Relaxed structures: ZnSiN2

In ZnSiN2, one Zn atom in 8 was replaced by Mn, Sn or Te. All runs used one cell of 32 atoms, in which the atoms and the lattice relaxed.

Mn substituting for Zn in ZnSiN2 (Pna21), 1 in 8, spin-polarized, relaxed in HSE06:
32
Lattice="-5.2469 -0.0008 -5.0292 5.2431 -0.0007 -5.0252 -0.002 -6.2936 -5.0281" pbc="T T T"
N 0.566 -5.334 -13.006
Si -0.381 -3.937 -12.555
N -2.878 -5.676 -10.843
N 2.345 -5.679 -10.819
N -0.287 -3.777 -10.818
Zn 0.443 -5.512 -10.055
Zn -2.186 -3.929 -10.061
Zn 3.054 -3.923 -10.057
Si 0.374 -2.37 -10.055
N 0.286 -2.525 -8.319
N 0.568 -5.329 -7.997
N -2.059 -4.108 -8.017
N 3.193 -4.105 -8.015
Si -3 -5.505 -7.531
Si 2.253 -5.505 -7.543
Si -0.385 -3.923 -7.544
Zn -3.066 -2.365 -7.547
Zn 2.178 -2.364 -7.546
Zn -0.442 -0.786 -7.538
N -0.313 -3.721 -5.818
N -3.193 -2.181 -5.503
N 2.043 -2.192 -5.5
N 4.651 -1.008 -5.516
N -0.562 -0.949 -5.489
Mn 0.415 -5.516 -5.049
Si 0.371 -2.35 -5.023
Si -2.239 -0.786 -5.026
Si 2.994 -0.804 -5.026
N 0.286 -2.533 -3.284
N -2.341 -0.616 -3.288
N 2.91 -0.622 -3.289
Zn -0.445 -0.788 -2.527

Mn substituting for Zn in ZnSiN2 (Pna21), 1 in 8, spin-polarized, relaxed in PBEsol:
32
Lattice="-5.2402 -0.0012 -5.0333 5.2367 -0.0006 -5.0296 -0.0022 -6.2575 -5.0325" pbc="T T T"
N 0.556 -5.313 -13.039
Si -0.388 -3.911 -12.568
N -2.899 -5.635 -10.845
N 2.327 -5.635 -10.825
N -0.302 -3.765 -10.822
Zn 0.438 -5.479 -10.061
Zn -2.192 -3.91 -10.061
Zn 3.058 -3.912 -10.058
Si 0.381 -2.356 -10.063
N 0.297 -2.499 -8.319
N -2.324 -0.632 -8.318
N 0.557 -5.311 -8.026
N -2.066 -4.072 -8.035
N 3.176 -4.068 -8.031
Si 2.241 -5.475 -7.551
Si -0.388 -3.903 -7.551
Si -3.002 -5.475 -7.54
Zn -3.061 -2.351 -7.546
Zn 2.176 -2.348 -7.544
Zn -0.441 -0.782 -7.543
N -0.311 -3.723 -5.814
N -3.175 -2.19 -5.519
N 2.054 -2.189 -5.517
N 4.664 -0.978 -5.528
N -0.555 -0.934 -5.511
Mn 0.421 -5.481 -5.036
Si 0.379 -2.338 -5.027
Si -2.235 -0.785 -5.03
Si 2.999 -0.793 -5.029
N 0.294 -2.502 -3.28
N -2.325 -0.625 -3.284
Zn -0.441 -0.779 -2.518

Mn substituting for Zn in ZnSiN2 (Pna21), 1 in 8, spin-polarized, relaxed in r2SCAN:
32
Lattice="-5.2418 -0.0008 -5.0323 5.2377 -0.0007 -5.028 -0.0021 -6.2819 -5.031" pbc="T T T"
N 0.562 -5.326 -13.018
Si -0.383 -3.928 -12.562
N -2.881 -5.664 -10.849
N 2.338 -5.667 -10.825
N -0.292 -3.773 -10.824
Zn 0.439 -5.5 -10.059
Zn -2.189 -3.923 -10.064
Zn 3.051 -3.92 -10.06
Si 0.376 -2.366 -10.061
N 0.29 -2.518 -8.323
N -2.331 -0.624 -8.322
N 0.563 -5.322 -8.007
N -2.061 -4.097 -8.025
N 3.185 -4.093 -8.022
Si -2.999 -5.496 -7.535
Si 2.248 -5.496 -7.547
Si -0.387 -3.915 -7.549
Zn -3.061 -2.36 -7.549
Zn 2.178 -2.358 -7.547
Zn -0.44 -0.786 -7.541
N -0.314 -3.717 -5.821
N -3.185 -2.183 -5.51
N 2.045 -2.191 -5.507
N 4.651 -1.002 -5.523
N -0.559 -0.944 -5.497
Mn 0.413 -5.504 -5.047
Si 0.373 -2.346 -5.025
Si -2.236 -0.785 -5.028
Si 2.994 -0.801 -5.028
N 0.288 -2.525 -3.285
N -2.334 -0.617 -3.289
Zn -0.442 -0.786 -2.524

Sn substituting for Zn in ZnSiN2 (Pna21), 1 in 8, relaxed in HSE06:
32
Lattice="-5.2877 -0.0059 -5.1076 5.2269 0.004 -5.0443 -0.0364 -6.3987 -5.077" pbc="T T T"
N 0.53 -5.433 -12.918
Si -0.441 -4.015 -12.63
N -2.918 -5.777 -10.983
N 2.366 -5.788 -10.877
N -0.33 -3.888 -10.889
Zn -2.247 -3.985 -10.176
Si 0.318 -2.454 -10.183
Zn 0.421 -5.601 -10.149
Zn 3.005 -3.963 -10.126
N 0.252 -2.548 -8.446
N -2.374 -0.644 -8.422
N -2.115 -4.191 -8.128
N 3.171 -4.178 -8.057
N 0.526 -5.392 -8.031
Si -0.441 -3.933 -7.668
Si -3.013 -5.602 -7.568
Si 2.23 -5.598 -7.623
Zn -3.113 -2.415 -7.647
Zn 2.137 -2.397 -7.606
Zn -0.477 -0.816 -7.57
N -0.443 -3.558 -5.996
N 4.547 -1.241 -5.676
N -3.229 -2.195 -5.588
N 1.986 -2.227 -5.542
N -0.584 -0.907 -5.492
Sn 0.257 -5.592 -5.085
Si 0.317 -2.342 -5.075
Si 2.973 -0.862 -5.067
Si -2.273 -0.794 -5.078
N 0.265 -2.622 -3.333
N -2.387 -0.618 -3.337
Zn -0.472 -0.831 -2.607

Sn substituting for Zn in ZnSiN2 (Pna21), 1 in 8, relaxed in PBEsol:
32
Lattice="-5.2842 -0.0036 -5.1118 5.2302 0.0017 -5.0553 -0.0302 -6.3649 -5.0847" pbc="T T T"
N 0.523 -5.419 -12.927
Si -0.439 -3.989 -12.643
N -2.883 -5.734 -11.008
N 2.368 -5.747 -10.886
N -0.337 -3.876 -10.893
Zn 0.432 -5.569 -10.154
Zn -2.245 -3.968 -10.184
Si 0.33 -2.439 -10.196
Zn 3.003 -3.941 -10.136
N 0.268 -2.52 -8.45
N -2.358 -0.655 -8.432
N -2.122 -4.156 -8.151
N 0.525 -5.376 -8.055
N 3.17 -4.141 -8.091
Si -0.443 -3.912 -7.681
Si -3.013 -5.572 -7.576
Si 2.239 -5.571 -7.642
Zn -3.106 -2.398 -7.649
Zn 2.145 -2.383 -7.617
Zn -0.473 -0.815 -7.574
N -0.465 -3.549 -5.999
N 4.555 -1.226 -5.703
N -3.217 -2.192 -5.606
N 1.997 -2.237 -5.568
N -0.564 -0.894 -5.511
Sn 0.272 -5.563 -5.084
Si 0.326 -2.336 -5.081
Si 2.977 -0.864 -5.078
Si -2.257 -0.788 -5.088
N 0.281 -2.595 -3.329
N -2.375 -0.623 -3.337
Zn -0.464 -0.821 -2.609

Sn substituting for Zn in ZnSiN2 (Pna21), 1 in 8, relaxed in r2SCAN:
32
Lattice="-5.2837 -0.0049 -5.1127 5.2267 0.0026 -5.0532 -0.033 -6.3853 -5.0844" pbc="T T T"
N 0.528 -5.428 -12.922
Si -0.438 -4.005 -12.644
N -2.898 -5.764 -11.006
N 2.368 -5.775 -10.891
N -0.334 -3.878 -10.901
Zn 0.425 -5.587 -10.161
Zn -2.246 -3.98 -10.187
Si 0.323 -2.447 -10.196
Zn 3.005 -3.957 -10.138
N 0.257 -2.539 -8.458
N -2.367 -0.647 -8.436
N -2.116 -4.18 -8.143
N 3.171 -4.165 -8.076
N 0.527 -5.384 -8.048
Si -0.441 -3.924 -7.68
Zn -3.107 -2.408 -7.654
Si -3.012 -5.591 -7.575
Si 2.234 -5.589 -7.638
Zn 2.141 -2.392 -7.618
Zn -0.472 -0.816 -7.577
N -0.449 -3.553 -6.005
N 4.551 -1.23 -5.689
N -3.223 -2.193 -5.598
N 1.99 -2.23 -5.557
N -0.575 -0.905 -5.501
Sn 0.271 -5.578 -5.087
Si 0.321 -2.341 -5.082
Si 2.973 -0.863 -5.076
Si -2.264 -0.792 -5.085
N 0.27 -2.614 -3.336
N -2.382 -0.618 -3.341
Zn -0.466 -0.828 -2.61
